Relaxed structures: Cu2TlTe2

In Cu2TlTe2, one Cu atom in 10 was replaced by Mn, Ag or Cd. All runs used one cell of 25 atoms, in which the atoms and the lattice relaxed.

Mn substituting for Cu in Cu2TlTe2 (I4/mmm), 1 in 10, spin-polarized, relaxed in r2SCAN (VASP):
{"group": "I-4", "cell": {"a": 9.082, "c": 15.395}, "sites": [["Cu", "2d", 0, 0.5, 0.75], ["Cu", "8g", 0.0927, 0.7981, 0.7525], ["Cu", "8g", 0.1025, 0.8064, 0.2501], ["Mn", "2c", 0, 0.5, 0.25], ["Te", "4e", 0, 0, 0.1396], ["Te", "8g", 0.1007, 0.3026, 0.6409], ["Te", "8g", 0.1033, 0.292, 0.3573], ["Tl", "2b", 0, 0, 0.5], ["Tl", "8g", 0.0977, 0.3011, 0.0026]]}

Mn substituting for Cu in Cu2TlTe2 (I4/mmm), 1 in 10, spin-polarized, relaxed in PBEsol (VASP):
{"group": "I-4", "cell": {"a": 8.835, "c": 15.167}, "sites": [["Cu", "2d", 0, 0.5, 0.75], ["Cu", "8g", 0.0984, 0.7984, 0.7533], ["Cu", "8g", 0.1015, 0.806, 0.25], ["Mn", "2c", 0, 0.5, 0.25], ["Te", "4e", 0, 0, 0.135], ["Te", "8g", 0.0956, 0.2992, 0.6368], ["Te", "8g", 0.101, 0.2988, 0.3598], ["Tl", "2b", 0, 0, 0.5], ["Tl", "8g", 0.0995, 0.2987, 0.0006]]}

Ag substituting for Cu in Cu2TlTe2 (I4/mmm), 1 in 10, relaxed in r2SCAN (VASP):
{"group": "I-4", "cell": {"a": 9.034, "c": 15.541}, "sites": [["Ag", "2c", 0, 0.5, 0.25], ["Cu", "2d", 0, 0.5, 0.75], ["Cu", "8g", 0.0912, 0.7985, 0.7505], ["Cu", "8g", 0.1016, 0.8012, 0.2502], ["Te", "4e", 0, 0, 0.1423], ["Te", "8g", 0.1049, 0.3048, 0.6423], ["Te", "8g", 0.1076, 0.283, 0.3613], ["Tl", "2b", 0, 0, 0.5], ["Tl", "8g", 0.0962, 0.3046, 0.0087]]}

Ag substituting for Cu in Cu2TlTe2 (I4/mmm), 1 in 10, relaxed in PBEsol (VASP):
{"group": "I-4", "cell": {"a": 8.818, "c": 15.3}, "sites": [["Ag", "2c", 0, 0.5, 0.25], ["Cu", "2d", 0, 0.5, 0.75], ["Cu", "8g", 0.094, 0.7992, 0.7513], ["Cu", "8g", 0.1011, 0.8018, 0.2501], ["Te", "4e", 0, 0, 0.1377], ["Te", "8g", 0.1025, 0.3032, 0.6386], ["Te", "8g", 0.1077, 0.2841, 0.3649], ["Tl", "2b", 0, 0, 0.5], ["Tl", "8g", 0.0959, 0.3043, 0.0075]]}

Cd substituting for Cu in Cu2TlTe2 (I4/mmm), 1 in 10, relaxed in r2SCAN (VASP):
{"group": "I-4", "cell": {"a": 9.135, "c": 15.451}, "sites": [["Cd", "2c", 0, 0.5, 0.25], ["Cu", "2d", 0, 0.5, 0.75], ["Cu", "8g", 0.088, 0.7973, 0.7518], ["Cu", "8g", 0.1031, 0.8085, 0.2506], ["Te", "4e", 0, 0, 0.1409], ["Te", "8g", 0.1053, 0.306, 0.6415], ["Te", "8g", 0.1093, 0.28, 0.3604], ["Tl", "2b", 0, 0, 0.5], ["Tl", "8g", 0.0938, 0.3042, 0.0075]]}

Cd substituting for Cu in Cu2TlTe2 (I4/mmm), 1 in 10, relaxed in PBEsol (VASP):
{"group": "I-4", "cell": {"a": 8.91, "c": 15.225}, "sites": [["Cd", "2c", 0, 0.5, 0.25], ["Cu", "2d", 0, 0.5, 0.75], ["Cu", "8g", 0.091, 0.7969, 0.753], ["Cu", "8g", 0.103, 0.8074, 0.2507], ["Te", "4e", 0, 0, 0.1369], ["Te", "8g", 0.1021, 0.3047, 0.6376], ["Te", "8g", 0.1106, 0.2793, 0.364], ["Tl", "2b", 0, 0, 0.5], ["Tl", "8g", 0.093, 0.3044, 0.0085]]}
